Relaxed structures: Mg2Hg2S3Se

Biaxial strain was applied to Mg2Hg2S3Se in the (11-20) plane. Positive strain is tensile. The atoms and the rest of the lattice relaxed, so that the only stress is the imposed one.

Mg2Hg2S3Se (R3m), relaxed in HISS:
{"group": "R3m", "cell": {"a": 4.131, "c": 40.222}, "sites": [["Hg", "3a", 0, 0, 0.0036], ["Hg", "3a", 0, 0, 0.4993], ["Mg", "3a", 0, 0, 0.2463], ["Mg", "3a", 0, 0, 0.7501], ["S", "3a", 0, 0, 0.0665], ["S", "3a", 0, 0, 0.5627], ["S", "3a", 0, 0, 0.811], ["Se", "3a", 0, 0, 0.3105]]}

Mg2Hg2S3Se (R3m), -1% biaxial strain in the (11-20) plane, relaxed in HSE06:
{"group": "Cm", "cell": {"a": 7.116, "b": 4.189, "c": 13.554, "beta": 100.08}, "sites": [["Hg", "2a", 0.0012, 0, 0.0105], ["Hg", "2a", 0.4967, 0, 0.4977], ["Mg", "2a", 0.2451, 0, 0.7383], ["Mg", "2a", 0.2497, 0.5, 0.2496], ["S", "2a", 0.0644, 0.5, 0.6892], ["S", "2a", 0.0691, 0, 0.2008], ["S", "2a", 0.312, 0.5, 0.4328], ["Se", "2a", 0.3118, 0, 0.9311]]}

Mg2Hg2S3Se (R3m), -1% biaxial strain in the (11-20) plane, relaxed in PBEsol:
{"group": "Cm", "cell": {"a": 7.091, "b": 4.178, "c": 13.436, "beta": 100.13}, "sites": [["Hg", "2a", 0.0011, 0, 0.0108], ["Hg", "2a", 0.4962, 0, 0.4971], ["Mg", "2a", 0.2446, 0, 0.7372], ["Mg", "2a", 0.2496, 0.5, 0.2489], ["S", "2a", 0.0646, 0.5, 0.6894], ["S", "2a", 0.0697, 0, 0.2015], ["S", "2a", 0.3123, 0.5, 0.4336], ["Se", "2a", 0.3119, 0, 0.9315]]}

Mg2Hg2S3Se (R3m), -1% biaxial strain in the (11-20) plane, relaxed in r2SCAN:
{"group": "Cm", "cell": {"a": 7.113, "b": 4.19, "c": 13.568, "beta": 100.06}, "sites": [["Hg", "2a", 0.0004, 0, 0.0111], ["Hg", "2a", 0.496, 0, 0.4979], ["Mg", "2a", 0.2456, 0, 0.738], ["Mg", "2a", 0.2502, 0.5, 0.2493], ["S", "2a", 0.0652, 0.5, 0.6897], ["S", "2a", 0.07, 0, 0.2015], ["S", "2a", 0.3116, 0.5, 0.4322], ["Se", "2a", 0.311, 0, 0.9303]]}

Mg2Hg2S3Se (R3m), -1% biaxial strain in the (11-20) plane, relaxed in HISS:
{"group": "Cm", "cell": {"a": 7.084, "b": 4.171, "c": 13.481, "beta": 100.09}, "sites": [["Hg", "2a", 0.0011, 0, 0.0104], ["Hg", "2a", 0.4966, 0, 0.4974], ["Mg", "2a", 0.2451, 0, 0.7384], ["Mg", "2a", 0.2498, 0.5, 0.2497], ["S", "2a", 0.0642, 0.5, 0.6888], ["S", "2a", 0.069, 0, 0.2004], ["S", "2a", 0.3122, 0.5, 0.4333], ["Se", "2a", 0.312, 0, 0.9316]]}

Mg2Hg2S3Se (R3m), -2% biaxial strain in the (11-20) plane, relaxed in HSE06:
{"group": "Cm", "cell": {"a": 7.044, "b": 4.23, "c": 13.417, "beta": 100.08}, "sites": [["Hg", "2a", 0.4939, 0, 0.4971], ["Hg", "2a", 0.4983, 0.5, 0.0101], ["Mg", "2a", 0.2438, 0, 0.7376], ["Mg", "2a", 0.2495, 0.5, 0.249], ["S", "2a", 0.0662, 0.5, 0.69], ["S", "2a", 0.072, 0, 0.2017], ["S", "2a", 0.3133, 0.5, 0.4332], ["Se", "2a", 0.313, 0, 0.9313]]}

Mg2Hg2S3Se (R3m), -2% biaxial strain in the (11-20) plane, relaxed in PBEsol:
{"group": "Cm", "cell": {"a": 7.02, "b": 4.221, "c": 13.301, "beta": 100.13}, "sites": [["Hg", "2a", 0.493, 0, 0.4964], ["Hg", "2a", 0.4986, 0.5, 0.0104], ["Mg", "2a", 0.2428, 0, 0.7364], ["Mg", "2a", 0.2494, 0.5, 0.2482], ["S", "2a", 0.0661, 0.5, 0.6902], ["S", "2a", 0.073, 0, 0.2025], ["S", "2a", 0.3134, 0.5, 0.434], ["Se", "2a", 0.3137, 0, 0.9318]]}

Mg2Hg2S3Se (R3m), -2% biaxial strain in the (11-20) plane, relaxed in r2SCAN:
{"group": "Cm", "cell": {"a": 7.041, "b": 4.233, "c": 13.431, "beta": 100.06}, "sites": [["Hg", "2a", 0.4919, 0, 0.4972], ["Hg", "2a", 0.4968, 0.5, 0.0107], ["Mg", "2a", 0.2448, 0, 0.7372], ["Mg", "2a", 0.2507, 0.5, 0.2487], ["S", "2a", 0.0677, 0.5, 0.6904], ["S", "2a", 0.0738, 0, 0.2024], ["S", "2a", 0.3123, 0.5, 0.4327], ["Se", "2a", 0.312, 0, 0.9307]]}

Mg2Hg2S3Se (R3m), -2% biaxial strain in the (11-20) plane, relaxed in HISS:
{"group": "Cm", "cell": {"a": 7.012, "b": 4.212, "c": 13.345, "beta": 100.09}, "sites": [["Hg", "2a", 0.4935, 0, 0.4968], ["Hg", "2a", 0.4982, 0.5, 0.0099], ["Mg", "2a", 0.2438, 0, 0.7377], ["Mg", "2a", 0.2496, 0.5, 0.2491], ["S", "2a", 0.0661, 0.5, 0.6896], ["S", "2a", 0.072, 0, 0.2013], ["S", "2a", 0.3135, 0.5, 0.4338], ["Se", "2a", 0.3134, 0, 0.9319]]}

Mg2Hg2S3Se (R3m), -3% biaxial strain in the (11-20) plane, relaxed in HSE06:
{"group": "Cm", "cell": {"a": 6.972, "b": 4.272, "c": 13.28, "beta": 100.08}, "sites": [["Hg", "2a", 0.4909, 0, 0.4964], ["Hg", "2a", 0.4949, 0.5, 0.0096], ["Mg", "2a", 0.2424, 0, 0.7368], ["Mg", "2a", 0.2495, 0.5, 0.2483], ["S", "2a", 0.0682, 0.5, 0.6908], ["S", "2a", 0.0753, 0, 0.2026], ["S", "2a", 0.3147, 0.5, 0.4337], ["Se", "2a", 0.3141, 0, 0.9316]]}

Mg2Hg2S3Se (R3m), -3% biaxial strain in the (11-20) plane, relaxed in PBEsol:
{"group": "Cm", "cell": {"a": 6.948, "b": 4.265, "c": 13.165, "beta": 100.13}, "sites": [["Hg", "2a", 0.4896, 0, 0.4957], ["Hg", "2a", 0.4947, 0.5, 0.01], ["Mg", "2a", 0.2411, 0, 0.7355], ["Mg", "2a", 0.2499, 0.5, 0.2474], ["S", "2a", 0.0682, 0.5, 0.6912], ["S", "2a", 0.0772, 0, 0.2036], ["S", "2a", 0.3147, 0.5, 0.4345], ["Se", "2a", 0.3146, 0, 0.9321]]}

Mg2Hg2S3Se (R3m), -3% biaxial strain in the (11-20) plane, relaxed in r2SCAN:
{"group": "Cm", "cell": {"a": 6.969, "b": 4.277, "c": 13.294, "beta": 100.06}, "sites": [["Hg", "2a", 0.4878, 0, 0.4965], ["Hg", "2a", 0.492, 0.5, 0.0102], ["Mg", "2a", 0.2442, 0, 0.7364], ["Mg", "2a", 0.2516, 0.5, 0.248], ["S", "2a", 0.0706, 0.5, 0.6913], ["S", "2a", 0.0782, 0, 0.2033], ["S", "2a", 0.3133, 0.5, 0.4332], ["Se", "2a", 0.3123, 0, 0.931]]}

Mg2Hg2S3Se (R3m), -3% biaxial strain in the (11-20) plane, relaxed in HISS:
{"group": "Cm", "cell": {"a": 6.941, "b": 4.254, "c": 13.209, "beta": 100.09}, "sites": [["Hg", "2a", 0.4903, 0, 0.4961], ["Hg", "2a", 0.495, 0.5, 0.0094], ["Mg", "2a", 0.2423, 0, 0.7369], ["Mg", "2a", 0.2495, 0.5, 0.2484], ["S", "2a", 0.0681, 0.5, 0.6904], ["S", "2a", 0.0754, 0, 0.2023], ["S", "2a", 0.3148, 0.5, 0.4342], ["Se", "2a", 0.3147, 0, 0.9322]]}

Mg2Hg2S3Se (R3m), -3% biaxial strain in the (11-20) plane, other dimensions held, relaxed in HSE06:
{"group": "Cm", "cell": {"a": 6.972, "b": 4.15, "c": 13.28, "beta": 100.08}, "sites": [["Hg", "2a", 0.494, 0, 0.4976], ["Hg", "2a", 0.498, 0.5, 0.0111], ["Mg", "2a", 0.245, 0, 0.7371], ["Mg", "2a", 0.2504, 0.5, 0.2487], ["S", "2a", 0.067, 0.5, 0.6904], ["S", "2a", 0.0725, 0, 0.2023], ["S", "2a", 0.3121, 0.5, 0.4326], ["Se", "2a", 0.311, 0, 0.9302]]}

Mg2Hg2S3Se (R3m), -3% biaxial strain in the (11-20) plane, other dimensions held, relaxed in PBEsol:
{"group": "Cm", "cell": {"a": 6.948, "b": 4.136, "c": 13.165, "beta": 100.13}, "sites": [["Hg", "2a", 0.4927, 0, 0.497], ["Hg", "2a", 0.498, 0.5, 0.0116], ["Mg", "2a", 0.2447, 0, 0.7359], ["Mg", "2a", 0.2508, 0.5, 0.2478], ["S", "2a", 0.0674, 0.5, 0.6906], ["S", "2a", 0.0738, 0, 0.2033], ["S", "2a", 0.3116, 0.5, 0.4333], ["Se", "2a", 0.311, 0, 0.9305]]}

Mg2Hg2S3Se (R3m), -3% biaxial strain in the (11-20) plane, other dimensions held, relaxed in r2SCAN:
{"group": "Cm", "cell": {"a": 6.969, "b": 4.148, "c": 13.294, "beta": 100.06}, "sites": [["Hg", "2a", 0.4916, 0, 0.4979], ["Hg", "2a", 0.4942, 0.5, 0.0118], ["Mg", "2a", 0.2479, 0, 0.7368], ["Mg", "2a", 0.2527, 0.5, 0.2484], ["S", "2a", 0.07, 0.5, 0.6907], ["S", "2a", 0.0752, 0, 0.2029], ["S", "2a", 0.3106, 0.5, 0.432], ["Se", "2a", 0.3079, 0, 0.9295]]}

Mg2Hg2S3Se (R3m), -3% biaxial strain in the (11-20) plane, other dimensions held, relaxed in HISS:
{"group": "Cm", "cell": {"a": 6.941, "b": 4.131, "c": 13.209, "beta": 100.09}, "sites": [["Hg", "2a", 0.4937, 0, 0.4973], ["Hg", "2a", 0.4983, 0.5, 0.0109], ["Mg", "2a", 0.2448, 0, 0.7372], ["Mg", "2a", 0.2503, 0.5, 0.2488], ["S", "2a", 0.0667, 0.5, 0.69], ["S", "2a", 0.0723, 0, 0.202], ["S", "2a", 0.3122, 0.5, 0.4331], ["Se", "2a", 0.3115, 0, 0.9307]]}
